Relaxed structures: Ca2LaAl9

One point defect at a time was put into Ca2LaAl9: Ca vacancy; La interstitial. The perfect cell has 36 atoms. Its lattice was held, and the atoms relaxed.

Ca2LaAl9 (C2/m), relaxed in r2SCAN:
{"group": "C2/m", "cell": {"a": 9.775, "b": 5.644, "c": 9.483, "beta": 110.1}, "sites": [["Al", "2d", 0, 0.5, 0.5], ["Al", "4i", 0.0843, 0.5, 0.2459], ["Al", "4i", 0.1649, 0.5, 0.9943], ["Al", "8j", 0.1693, 0.2462, 0.7541], ["Ca", "4i", 0.1421, 0, 0.4263], ["La", "2a", 0, 0, 0]]}

Ca2LaAl9 (C2/m), relaxed in PBEsol:
{"group": "C2/m", "cell": {"a": 9.72, "b": 5.612, "c": 9.449, "beta": 110.06}, "sites": [["Al", "2d", 0, 0.5, 0.5], ["Al", "4i", 0.0848, 0.5, 0.2469], ["Al", "4i", 0.165, 0.5, 0.9945], ["Al", "8j", 0.169, 0.2461, 0.753], ["Ca", "4i", 0.1419, 0, 0.4257], ["La", "2a", 0, 0, 0]]}

Ca2LaAl9 (C2/m), relaxed in r2SCAN+D4:
{"group": "C2/m", "cell": {"a": 9.739, "b": 5.623, "c": 9.455, "beta": 110.08}, "sites": [["Al", "2d", 0, 0.5, 0.5], ["Al", "4i", 0.0843, 0.5, 0.2461], ["Al", "4i", 0.165, 0.5, 0.9944], ["Al", "8j", 0.1693, 0.2463, 0.7539], ["Ca", "4i", 0.1421, 0, 0.4264], ["La", "2a", 0, 0, 0]]}

A neutral Ca vacancy in Ca2LaAl9 (C2/m), 36-atom cell, relaxed in r2SCAN:
35
Lattice="0 -3.2584 8.9056 0 9.7753 0 -8.4657 4.8877 0" pbc="T T T"
Al -5.653 3.268 0.042
Al -2.813 8.156 0.042
La 0 0.021 0.064
Al 0 3.257 0.079
Al -4.193 2.418 2.182
Al -1.416 2.419 2.209
Al -5.661 4.893 2.202
Al 0 4.943 2.198
Al -7.05 7.307 2.209
Al -4.273 7.305 2.182
Al -1.4 7.334 2.197
Al -2.804 9.781 2.202
Al -7.066 12.222 2.197
Ca -2.822 4.885 3.793
Ca -5.644 9.773 3.793
Al -5.6 3.232 4.451
Al 0 3.308 4.453
Al -2.865 8.119 4.451
Ca -2.705 1.56 5.059
Ca -5.761 6.447 5.059
Ca 0 6.661 5.058
Al -5.629 1.603 6.694
Al -4.206 4.078 6.702
Al -1.427 4.102 6.699
Al -2.836 6.491 6.694
Al -7.039 8.989 6.699
Al -4.26 8.966 6.702
Al -1.393 -0.804 6.753
Al 0 1.616 6.75
Al -7.073 4.084 6.753
La -2.807 1.621 8.888
Al -5.634 3.23 8.875
Al 0 3.303 8.874
La -5.659 6.509 8.888
Al -2.832 8.117 8.875

A neutral Ca vacancy in Ca2LaAl9 (C2/m), 36-atom cell, relaxed in PBEsol:
35
Lattice="0 -3.2401 8.8756 0 9.7204 0 -8.4181 4.8602 0" pbc="T T T"
Al -5.62 3.248 0.042
Al -2.798 8.108 0.042
La 0 0.019 0.055
Al 0 3.238 0.076
Al -4.17 2.404 2.184
Al -1.406 2.4 2.212
Al -5.634 4.868 2.205
Al 0 4.913 2.198
Al -7.012 7.26 2.212
Al -4.249 7.264 2.184
Al -1.387 7.297 2.201
Al -2.784 9.728 2.205
Al -7.031 12.157 2.201
Ca -2.805 4.857 3.773
Ca -5.613 9.717 3.773
Al -5.572 3.216 4.437
Al 0 3.286 4.438
Al -2.847 8.076 4.437
Ca -2.696 1.555 5.05
Ca -5.722 6.416 5.05
Ca 0 6.615 5.05
Al -1.385 -0.798 6.717
Al -5.597 1.593 6.664
Al 0 1.606 6.715
Al -7.033 4.062 6.717
Al -4.18 4.055 6.67
Al -1.419 4.081 6.668
Al -2.821 6.453 6.664
Al -6.999 8.941 6.668
Al -4.238 8.915 6.67
Al -5.602 3.216 8.845
Al 0 3.281 8.844
Al -2.816 8.076 8.845
La -2.792 1.613 8.855
La -5.626 6.473 8.855

A neutral Ca vacancy in Ca2LaAl9 (C2/m), 36-atom cell, relaxed in r2SCAN+D4:
35
Lattice="0 -3.2463 8.8806 0 9.7388 0 -8.4341 4.8694 0" pbc="T T T"
Al -5.632 3.255 0.041
Al -2.802 8.124 0.041
La 0 0.02 0.062
Al 0 3.244 0.077
Al -4.177 2.409 2.179
Al -1.409 2.409 2.206
Al -5.641 4.876 2.199
Al 0 4.923 2.194
Al -7.025 7.278 2.206
Al -4.257 7.278 2.179
Al -1.393 7.308 2.194
Al -2.793 9.745 2.199
Al -7.041 12.178 2.194
Ca -2.811 4.867 3.783
Ca -5.623 9.736 3.783
Al -5.581 3.221 4.439
Al 0 3.293 4.44
Al -2.853 8.09 4.439
Ca -2.697 1.555 5.045
Ca -5.737 6.425 5.045
Ca 0 6.634 5.044
Al -1.387 -0.801 6.728
Al -5.608 1.597 6.673
Al 0 1.61 6.726
Al -7.047 4.069 6.728
Al -4.19 4.063 6.68
Al -1.421 4.086 6.677
Al -2.826 6.467 6.673
Al -4.244 8.933 6.68
Al -7.013 8.955 6.677
La -2.798 1.615 8.863
Al -5.614 3.22 8.851
Al 0 3.29 8.85
La -5.637 6.485 8.863
Al -2.82 8.089 8.851

A neutral La interstitial in Ca2LaAl9 (C2/m), 36-atom cell, relaxed in r2SCAN:
37
Lattice="0 -3.2584 8.9056 0 9.7753 0 -8.4657 4.8877 0" pbc="T T T"
Al -5.879 6.343 0.019
Al -2.543 11.231 0.019
Al -5.88 3.408 0.083
La -2.79 4.876 0.051
Al -8.444 7.818 0.127
Al -2.543 8.296 0.083
La -5.633 9.763 0.051
La -8.444 4.861 1.403
Al -4.199 2.425 2.139
Al -4.224 7.313 2.139
Al -8.444 9.758 2.098
Al -1.501 2.519 2.347
Al -5.479 4.915 2.341
Al -1.464 7.167 2.271
Al -6.921 7.406 2.347
Al -2.944 9.803 2.341
Al -6.959 12.055 2.271
Ca -2.804 4.872 3.865
Ca -5.618 9.76 3.865
Ca -8.444 4.899 4.228
Al -5.611 3.246 4.504
Al -8.444 8.132 4.504
Al -2.811 8.133 4.504
Ca -8.444 11.363 4.78
Ca -2.804 1.62 5.143
Ca -5.619 6.508 5.143
Al -1.465 -0.674 6.738
Al -5.478 1.577 6.667
Al -1.501 3.974 6.66
Al -6.958 4.213 6.738
Al -2.944 6.465 6.667
Al -6.922 8.861 6.66
Al -4.198 4.067 6.87
Al -8.444 6.509 6.909
Al -4.224 8.954 6.87
La -8.444 11.407 7.605
Al -8.444 8.45 8.881

A neutral La interstitial in Ca2LaAl9 (C2/m), 36-atom cell, relaxed in PBEsol:
37
Lattice="0 -3.2401 8.8756 0 9.7204 0 -8.4181 4.8602 0" pbc="T T T"
Al -5.842 6.309 0.019
Al -2.533 11.169 0.019
Al -5.842 3.387 0.083
La -2.773 4.848 0.051
Al -8.397 7.777 0.127
Al -2.533 8.247 0.083
La -5.602 9.708 0.051
La -8.397 4.833 1.391
Al -4.177 2.415 2.13
Al -4.198 7.275 2.13
Al -8.397 9.701 2.091
Al -1.495 2.501 2.35
Al -5.45 4.891 2.344
Al -1.453 7.127 2.271
Al -6.88 7.361 2.35
Al -2.926 9.751 2.344
Al -6.922 11.988 2.272
Ca -2.788 4.845 3.846
Ca -5.587 9.705 3.846
Ca -8.396 4.873 4.214
Al -5.569 3.228 4.489
Al -8.397 8.086 4.488
Al -2.806 8.088 4.489
Ca -8.397 11.296 4.763
Ca -2.788 1.611 5.132
Ca -5.587 6.471 5.132
Al -5.449 1.564 6.634
Al -1.494 3.955 6.628
Al -2.926 6.425 6.634
Al -6.881 8.816 6.628
Al -1.454 -0.671 6.707
Al -6.921 4.189 6.707
Al -4.177 4.041 6.848
Al -4.198 8.901 6.848
Al -8.397 6.475 6.885
La -8.397 11.344 7.587
Al -8.397 8.4 8.851

A neutral La interstitial in Ca2LaAl9 (C2/m), 36-atom cell, relaxed in r2SCAN+D4:
37
Lattice="0 -3.2463 8.8806 0 9.7388 0 -8.4341 4.8694 0" pbc="T T T"
Al -5.857 6.321 0.02
Al -2.534 11.191 0.02
Al -5.857 3.393 0.083
La -2.779 4.857 0.051
Al -8.413 7.79 0.124
Al -2.534 8.262 0.083
La -5.612 9.727 0.051
La -8.413 4.847 1.401
Al -4.184 2.417 2.135
Al -4.207 7.287 2.135
Al -8.413 9.723 2.094
Al -1.497 2.513 2.341
Al -5.457 4.898 2.335
Al -1.458 7.141 2.268
Al -6.894 7.382 2.341
Al -2.934 9.767 2.335
Al -6.933 12.011 2.268
Ca -2.793 4.855 3.857
Ca -5.598 9.724 3.857
Ca -8.413 4.881 4.212
Al -5.59 3.234 4.491
Al -8.413 8.103 4.491
Al -2.801 8.103 4.491
Ca -8.413 11.324 4.771
Ca -2.792 1.613 5.125
Ca -5.599 6.482 5.125
Al -5.457 1.57 6.647
Al -1.497 3.955 6.641
Al -2.934 6.44 6.647
Al -6.894 8.825 6.641
Al -1.458 -0.673 6.715
Al -6.933 4.196 6.715
Al -4.183 4.05 6.848
Al -4.208 8.92 6.848
Al -8.413 6.484 6.888
La -8.413 11.36 7.582
Al -8.413 8.417 8.858
